Relaxed structures: CoNiAgSb4

Biaxial strain was applied to CoNiAgSb4 in the (010) plane. Positive strain is tensile. Indices refer to the conventional cell of the ordered crystal (C2/m). On the hexagonal axes of the simpler crystal in which Ni and Co aren't told apart, (010) is of the type {11-20}. The atoms and the rest of the lattice relaxed, so that the only stress is the imposed one.

CoNiAgSb4 (C2/m), relaxed in r2SCAN:
{"group": "C2/m", "cell": {"a": 18.689, "b": 4.229, "c": 7.35, "beta": 97.31}, "sites": [["Ag", "4i", 0.2493, 0.5, 0.7439], ["Co", "4i", 0.0965, 0.5, 0.698], ["Ni", "4i", 0.1031, 0, 0.2012], ["Sb", "4i", 0.0518, 0.5, 0.35], ["Sb", "4i", 0.0546, 0, 0.8534], ["Sb", "4i", 0.161, 0, 0.5569], ["Sb", "4i", 0.1656, 0.5, 0.0504]]}

CoNiAgSb4 (C2/m), -1% biaxial strain in the (010) plane, relaxed in r2SCAN:
{"group": "C2/m", "cell": {"a": 18.522, "b": 4.282, "c": 7.273, "beta": 97.29}, "sites": [["Ag", "4i", 0.2496, 0.5, 0.7453], ["Co", "4i", 0.0964, 0.5, 0.6991], ["Ni", "4i", 0.1019, 0, 0.201], ["Sb", "4i", 0.0521, 0.5, 0.349], ["Sb", "4i", 0.054, 0, 0.8503], ["Sb", "4i", 0.1619, 0, 0.5584], ["Sb", "4i", 0.1652, 0.5, 0.0518]]}

CoNiAgSb4 (C2/m), -1% biaxial strain in the (010) plane, relaxed in PBEsol:
{"group": "C2/m", "cell": {"a": 18.049, "b": 4.285, "c": 7.254, "beta": 97.64}, "sites": [["Ag", "4i", 0.2496, 0, 0.2536], ["Co", "4i", 0.097, 0.5, 0.6999], ["Ni", "4i", 0.1003, 0, 0.2007], ["Sb", "4i", 0.0526, 0.5, 0.3501], ["Sb", "4i", 0.0537, 0, 0.8486], ["Sb", "4i", 0.1644, 0, 0.56], ["Sb", "4i", 0.167, 0.5, 0.0526]]}

CoNiAgSb4 (C2/m), -0.5% biaxial strain in the (010) plane, relaxed in r2SCAN:
{"group": "C2/m", "cell": {"a": 18.615, "b": 4.254, "c": 7.309, "beta": 97.29}, "sites": [["Ag", "4i", 0.2495, 0.5, 0.7445], ["Co", "4i", 0.0965, 0.5, 0.6985], ["Ni", "4i", 0.1026, 0, 0.2011], ["Sb", "4i", 0.052, 0.5, 0.3495], ["Sb", "4i", 0.0543, 0, 0.8519], ["Sb", "4i", 0.1614, 0, 0.5577], ["Sb", "4i", 0.1654, 0.5, 0.0511]]}

CoNiAgSb4 (C2/m), -0.5% biaxial strain in the (010) plane, relaxed in PBEsol:
{"group": "C2/m", "cell": {"a": 18.14, "b": 4.258, "c": 7.291, "beta": 97.64}, "sites": [["Ag", "4i", 0.2497, 0, 0.2541], ["Co", "4i", 0.0971, 0.5, 0.6992], ["Ni", "4i", 0.1007, 0, 0.2005], ["Sb", "4i", 0.0525, 0.5, 0.3506], ["Sb", "4i", 0.0538, 0, 0.8497], ["Sb", "4i", 0.1641, 0, 0.5592], ["Sb", "4i", 0.1671, 0.5, 0.0517]]}

CoNiAgSb4 (C2/m), +0.5% biaxial strain in the (010) plane, relaxed in r2SCAN:
{"group": "C2/m", "cell": {"a": 18.802, "b": 4.201, "c": 7.383, "beta": 97.29}, "sites": [["Ag", "4i", 0.2491, 0, 0.2429], ["Co", "4i", 0.0966, 0, 0.1973], ["Ni", "4i", 0.104, 0.5, 0.7015], ["Sb", "4i", 0.0516, 0, 0.8502], ["Sb", "4i", 0.0551, 0.5, 0.3552], ["Sb", "4i", 0.1605, 0.5, 0.056], ["Sb", "4i", 0.1659, 0, 0.5499]]}

CoNiAgSb4 (C2/m), +0.5% biaxial strain in the (010) plane, relaxed in PBEsol:
{"group": "C2/m", "cell": {"a": 18.322, "b": 4.203, "c": 7.364, "beta": 97.64}, "sites": [["Ag", "4i", 0.2498, 0, 0.2552], ["Co", "4i", 0.0973, 0.5, 0.6977], ["Ni", "4i", 0.1017, 0, 0.2002], ["Sb", "4i", 0.0521, 0.5, 0.3514], ["Sb", "4i", 0.0542, 0, 0.8521], ["Sb", "4i", 0.1633, 0, 0.5576], ["Sb", "4i", 0.1673, 0.5, 0.05]]}

CoNiAgSb4 (C2/m), +1% biaxial strain in the (010) plane, relaxed in r2SCAN:
{"group": "C2/m", "cell": {"a": 18.896, "b": 4.175, "c": 7.42, "beta": 97.29}, "sites": [["Ag", "4i", 0.2488, 0, 0.2421], ["Co", "4i", 0.0967, 0, 0.1966], ["Ni", "4i", 0.1048, 0.5, 0.7018], ["Sb", "4i", 0.0515, 0, 0.8504], ["Sb", "4i", 0.0556, 0.5, 0.357], ["Sb", "4i", 0.16, 0.5, 0.055], ["Sb", "4i", 0.1661, 0, 0.5493]]}

CoNiAgSb4 (C2/m), +1% biaxial strain in the (010) plane, relaxed in PBEsol:
{"group": "C2/m", "cell": {"a": 18.413, "b": 4.177, "c": 7.4, "beta": 97.64}, "sites": [["Ag", "4i", 0.25, 0.5, 0.7558], ["Co", "4i", 0.0973, 0, 0.1969], ["Ni", "4i", 0.1022, 0.5, 0.7001], ["Sb", "4i", 0.0519, 0, 0.8517], ["Sb", "4i", 0.0545, 0.5, 0.3534], ["Sb", "4i", 0.1629, 0.5, 0.0567], ["Sb", "4i", 0.1675, 0, 0.5493]]}

CoNiAgSb4 (C2/m), +1% biaxial strain in the (010) plane, other dimensions held, relaxed in r2SCAN:
{"group": "C2/m", "cell": {"a": 18.896, "b": 4.227, "c": 7.42, "beta": 97.29}, "sites": [["Ag", "4i", 0.2489, 0, 0.2432], ["Co", "4i", 0.0964, 0, 0.1973], ["Ni", "4i", 0.104, 0.5, 0.7016], ["Sb", "4i", 0.0516, 0, 0.8502], ["Sb", "4i", 0.0552, 0.5, 0.3551], ["Sb", "4i", 0.1599, 0.5, 0.0559], ["Sb", "4i", 0.1654, 0, 0.5498]]}

CoNiAgSb4 (C2/m), +1% biaxial strain in the (010) plane, other dimensions held, relaxed in PBEsol:
{"group": "C2/m", "cell": {"a": 18.413, "b": 4.23, "c": 7.4, "beta": 97.64}, "sites": [["Ag", "4i", 0.25, 0, 0.2551], ["Co", "4i", 0.097, 0.5, 0.6977], ["Ni", "4i", 0.1018, 0, 0.2003], ["Sb", "4i", 0.0521, 0.5, 0.3514], ["Sb", "4i", 0.0543, 0, 0.852], ["Sb", "4i", 0.1628, 0, 0.5576], ["Sb", "4i", 0.1669, 0.5, 0.05]]}
